Relaxed structures: InSe

In InSe, every Se atom was replaced by N or S. Each began in the structure of InSe, and the atoms and the lattice relaxed within its symmetry.

InS (Fm-3m), unstable to distortion according to a learned potential, relaxed in PBE (GPAW):
{"group": "Fm-3m", "cell": {"a": 5.682}, "sites": [["In", "4a", 0, 0, 0], ["S", "4b", 0, 0, 0.5]]}
